Computed properties of Al2CO (I-42d)

The starting structure is a calculated one from the Alexandria database (agm002809814).

The geometry is from r2SCAN (VASP, 520 eV cutoff) under symmetry constraints. Single-point runs followed with the hybrid HSE06 (VASP).

Computing times, on virtual CPUs of a shared Intel Xeon server
Method | k-points | One run
r2SCAN (VASP) | 8×8×8 | not given
rSCAN (GPAW) | 8×8×8 | 5.9 min on 2 CPUs
mTASK (VASP) | 8×8×8 | not given
ωB97X (VASP) | 4×4×4 | not given
HSE06 (VASP) | 4×4×4 | not given
RPA@r2SCAN (VASP) | n/a | not given
One run is the wall time to compute the 8-atom cell from scratch, at fixed geometry with those k-points, plus any analysis of its bands, orbitals and charges, which differs between methods. Semilocal runs correct the energies, forces and stresses of HSE06 (VASP) for a coarse k-mesh, and a single run's time leaves them out. The RPA's time for a cell covers about twenty starts of its program, on the primitive cell and several k-meshes, which count as one run.

The formation energy's elemental references include diamond-cubic C. A mobility here is the drift mobility that phonons alone allow, with no impurities, defects or alloy disorder; a Hall mobility can be 0.6 to 2 times that. It is from the Boltzmann equation at the r2SCAN geometry, with bands fitted to a separate HSE06 run and spin–orbit coupling added. The phonons and couplings are PBEsol's, as the program for them takes no meta-GGA. The phonons are adjusted to match the speeds of sound and zone-centre vibrations of r2SCAN (VASP), and PBEsol's permittivity is lowered by a rule tuned to measured ones. In tests with r2SCAN the mobility was 0.7 to 1.2 times the highest measured one for the purest crystals (Si, Ge, GaAs and InP). Across 33 crystals this ratio was typically 1.3, as it was with PBEsol, and between 0.8 and 5 in four cases out of five. A change of under about 10% can be numerical. The HSE06 k-mesh is coarse, which can put its gap about 0.05 eV off.

Property | Method and value
Band gap (eV) | r2SCAN gives 2.30, HSE06 gives 2.85
Formation energy (eV/atom) | r2SCAN gives −1.470
Volume per atom (Å³) | r2SCAN gives 11.14
Electron mobility at 300 K (mean over directions), in cm²/(V s) | r2SCAN gives 380

In r2SCAN the gap is indirect; the valence edge is mainly C p and Al p; the conduction edge is mainly Al p. ωB97X typically makes a semiconductor's gap 4.2 eV too wide. The hybrid ωB97X in the program VASP disagrees on the band gap, giving 7.72 eV.

At 0 K, r2SCAN finds no imaginary vibration at the zone centre. The RPA's numerical error is about 5 meV per atom in a crystal with a clear gap and 15 in one without, or at times three times that, so it doesn't resolve smaller differences. In RPA@r2SCAN (VASP), at the r2SCAN geometry, this crystal's formation energy from the elements is −1.497 eV/atom.

The crystal is tetragonal (I-42d). Its primitive cell in POSCAR format:
Al2CO
1.0
-2.2043 2.2043 4.5864
2.2043 -2.2043 4.5864
2.2043 2.2043 -4.5864
C O Al
2 2 4
Direct
0.75 0.25 0.5
0 0 0
0.25 0.75 0.5
0.5 0.5 0
0.6355 0.625 0.5105
0.375 0.8855 0.0105
0.1145 0.125 0.4895
0.875 0.3645 0.9895